Orthorhombic In3Al2P4As from first principles

The starting structure is that of InP (F-43m), with 1/5 of the P replaced by As and 2/5 of the In replaced by Al in one ordered arrangement.

How was it computed?
The geometry is from r2SCAN (our DFT code, 500 eV cutoff) under symmetry constraints. Single-point runs followed with the hybrid HSE06 (our DFT code).

Computing times, on virtual CPUs of a shared AMD EPYC server
Method | k-points | One run
r2SCAN (our DFT code) | 6×6×6 | 80 s on 1 CPU
r2SCAN+rVV10 (VASP) | 6×6×6 | not given
HSE06 (our DFT code) | 4×4×4 | 77 s on 2 CPUs
DSH+SOC (our DFT code) | 4×4×4 | 3.2 min on 8 CPUs
One run is the wall time to compute the 10-atom cell from scratch, at fixed geometry with those k-points, plus any analysis of its bands, orbitals and charges, which differs between methods. One run of DSH+SOC (our DFT code) leaves out the run for its permittivity.

The formation energy's elemental references include orthorhombic P. For the thermal conductivity, force constants were fitted to randomly displaced supercells, with k-meshes of their own, for the phonons' Boltzmann equation with three-phonon, four-phonon and isotope scattering. The crystal is perfect, ordered and at its 0 K volume, and conduction and scattering by electrons are left out. With r2SCAN or PBEsol, half of about 90 measured crystals came within a fifth and nine in ten within a factor of 2, not counting the softest and most anharmonic, for which no value is given. A random alloy can conduct several times less than an ordered one, and tens of times less if its masses differ widely. A learned potential lacks long-range dipole forces, and is typically 10 to 25% from DFT.

Where are the atoms?
The crystal is orthorhombic, Imm2 (No. 44), with a = 4.071 Å, b = 4.082 Å, c = 28.874 Å. Its sites are Al 2a (0, 0, 0.7984), 2a (0, 0, 0.6041); P 2b (0, 1/2, 0.3426), 2b (1/2, 0, 0.2544), 2b (0, 1/2, 0.1485), 2b (1/2, 0, 0.4480); As 2b (1/2, 0, 0.0567); In 2a (0, 0, 0.0003), 2a (0, 0, 0.3955), 2a (0, 0, 0.2014).

What does the calculation predict?
Band gap (eV): r2SCAN gives 1.63, HSE06 gives 1.95
Formation energy (eV/atom): r2SCAN gives −0.498
Volume per atom (Å³): r2SCAN gives 23.99
Mean lattice thermal conductivity at 300 K (W/(m K)): r2SCAN gives 25.2

In r2SCAN the gap is direct; the valence edge is mainly P p and As p; the conduction edge is mainly In s and P s. The machine-learned potential PET-OMAD-S disagrees on the formation energy, giving −0.321 eV/atom. PBEsol in our DFT code disagrees on the formation energy, giving −0.327 eV/atom. The tight-binding model GFN1-xTB has no result, as it failed a test of convergence.

What is known of its stability?
At 0 K, r2SCAN finds no imaginary vibration at the zone centre.